Na3AgLi4Se4 (P-43m)

Na3AgLi4Se4 was derived from NaLiSe (F-43m; itself made from Li2S by substitution) by replacing 25% of the Na by Ag in an ordered pattern.

The geometry is from PBE (GPAW, 500 eV cutoff) under symmetry constraints. Values from the machine-learned potential PET-OMat-S follow a separate relaxation.

Computing times, on virtual CPUs of a shared server
Method | k-points | One run
PBE (GPAW) | 4×4×4 | 56 s on 2 CPUs
PET-OMat-S | n/a | under 1 s on 1 CPU
One run is the wall time to compute the 12-atom cell from scratch, at fixed geometry with those k-points, plus any analysis of its bands, orbitals and charges, which differs between methods.

data_Na3AgLi4Se4
_symmetry_space_group_name_H-M 'P-43m'
_symmetry_Int_Tables_number 215
_cell_length_a 6.429
_cell_length_b 6.429
_cell_length_c 6.429
_cell_angle_alpha 90
_cell_angle_beta 90
_cell_angle_gamma 90
loop_
_atom_site_label
_atom_site_fract_x
_atom_site_fract_y
_atom_site_fract_z
Li1 0.5 0.5 0.5
Li2 0 0 0.5
Ag1 0 0 0
Na1 0 0.5 0.5
Se1 0.2467 0.2467 0.7533

Property | Method and value
Band gap (eV) | PBE gives 1.80
Formation energy (eV/atom) | PBE gives −0.992, PET-OMat-S gives −0.996
Volume per atom (Å³) | PBE gives 22.14, PET-OMat-S gives 22.13
Bulk modulus (GPa) | PBE gives 32, PET-OMat-S gives 32
Harmonic-mean electron mass (m_e) | PBE gives 0.221
Harmonic-mean hole mass (m_e) | PBE gives 0.59
Shear modulus (GPa) | PBE gives 13, PET-OMat-S gives 11

In PBE the gap is direct in this ordered cell; the valence edge is mainly Se p and Ag d; the conduction edge is mainly Se s and Ag s.

At 0 K, PBE finds no imaginary vibration at the zone centre. Its PBE energy of mixing from NaLiSe and AgLiSe in the F-43m structure is +6 meV/atom.